Relaxed structures: TlInAs2

In TlInAs2, every Tl atom was replaced by Al, Ga or Au. Each began in the structure of TlInAs2, and the atoms and the lattice relaxed within its symmetry.

TlInAs2 (P4/mmm), unstable to distortion according to a learned potential, relaxed in PBEsol (GPAW):
{"group": "P4/mmm", "cell": {"a": 3.768, "c": 6.767}, "sites": [["As", "2h", 0.5, 0.5, 0.1886], ["In", "1a", 0, 0, 0], ["Tl", "1b", 0, 0, 0.5]]}

AlInAs2 (P4/mmm), unstable to distortion according to a learned potential, relaxed in PBEsol (GPAW):
{"group": "P4/mmm", "cell": {"a": 3.456, "c": 6.765}, "sites": [["Al", "1b", 0, 0, 0.5], ["As", "2h", 0.5, 0.5, 0.3073], ["In", "1a", 0, 0, 0]]}

GaInAs2 (P4/mmm), unstable to distortion according to a learned potential, relaxed in PBEsol (GPAW):
{"group": "P4/mmm", "cell": {"a": 3.569, "c": 6.52}, "sites": [["As", "2h", 0.5, 0.5, 0.3047], ["Ga", "1b", 0, 0, 0.5], ["In", "1a", 0, 0, 0]]}
